Relaxed structures: NbSe2

Sheets with different numbers of (0001) layers were taken from layered NbSe2, stacked as in the bulk. Each sheet stands free in vacuum, and its atoms and in-plane lattice relaxed.

A sheet of NbSe2 (P63/mmc), 2 layers, relaxed in PBE+D3(BJ) (VASP):
6
Lattice="3.4266 0 0 -1.7133 2.9675 0 0 0 22.6453" pbc="T T F"
Se 0 1.978 6.466
Nb 1.713 0.989 8.158
Se 0 1.978 9.836
Se 1.713 0.989 12.809
Nb 0 1.978 14.487
Se 1.713 0.989 16.179

A sheet of NbSe2 (P63/mmc), 4 layers, relaxed in PBE+D3(BJ) (VASP):
12
Lattice="3.4228 0 0 -1.7114 2.9643 0 0 0 35.2127" pbc="T T F"
Se 0 1.976 6.423
Nb 1.711 0.988 8.119
Se 0 1.976 9.798
Se 1.711 0.988 12.762
Nb 0 1.976 14.447
Se 1.711 0.988 16.128
Se 0 1.976 19.084
Nb 1.711 0.988 20.766
Se 0 1.976 22.45
Se 1.711 0.988 25.415
Nb 0 1.976 27.093
Se 1.711 0.988 28.79
